Y6As2P3Bi (C2)

Y6As2P3Bi was built from Y6As5Bi (C2/m) by replacing 60% of the As by P in an ordered pattern.

How was it computed?
VASP relaxed the cell in r2SCAN, with PBE PAW potentials (P, As, Y_sv, Bi_d), a 450 eV cutoff, Gaussian smearing of 0.1 eV. A copy was also relaxed with PBEsol (VASP) and the machine-learned potential PET-OMAD-S.

Computing times, on virtual CPUs of a shared Intel Xeon server
Method | k-points | One run
r2SCAN (VASP) | 5×5×5 | not given
r2SCAN (GPAW) | 5×5×5 | 6.9 min on 8 CPUs
PBEsol (VASP) | 5×5×5 | not given
LAK (VASP) | 5×5×5 | not given
HSE06 (VASP) | 6×6×6 | not given
PET-OMAD-S | n/a | under 1 s on 1 CPU
One run is the wall time to compute the 12-atom cell from scratch, at fixed geometry with those k-points, plus any analysis of its bands, orbitals and charges, which differs between methods. HSE06 (VASP) takes its exact exchange from every second k-point along each axis.

The formation energy's elemental references include orthorhombic P. The density of states is a broadened average over interpolated bands, and can be 20% or more from the value at the Fermi level itself. The k-mesh alone can make changes of about 3% in the density of states, so its trend here is hardly resolved.

Where are the atoms?
The crystal is monoclinic (C2). Its primitive cell in POSCAR format:
Y6As2P3Bi
1.0
3.5809 -6.1966 -0.0041
3.5809 6.1966 -0.0041
-2.3963 0 6.7279
As P Y Bi
2 3 6 1
Direct
0.5001 0.4999 0.5
0.8373 0.1627 0.5
0.6668 0.3332 0
0.3337 0.6663 0
0.1637 0.8363 0.5
0.2659 0.2618 0.7462
0.7382 0.7341 0.2538
0.919 0.5683 0.7461
0.085 0.4399 0.2545
0.4317 0.081 0.2539
0.5601 0.915 0.7455
0.9985 0.0015 0

What does the calculation predict?
Property | r2SCAN | PBEsol | PET-OMAD-S
Formation energy (eV/atom) | −1.705 | −1.486 | −1.497
Volume per atom (Å³) | 24.87 | 23.89 | 23.90
Bulk modulus (GPa) | n/a | n/a | 80
Density of states within 0.4 eV of E_F (states/eV per atom) | 0.11 | 0.16 | n/a

It has no band gap in r2SCAN. It has none in HSE06 either.

What is known of its stability?
At 0 K, PET-OMAD-S finds no imaginary vibration at the zone centre. Its r2SCAN energy of mixing from Y6As5Bi and Y6P5Bi in the C2/m structure is +5 meV/atom.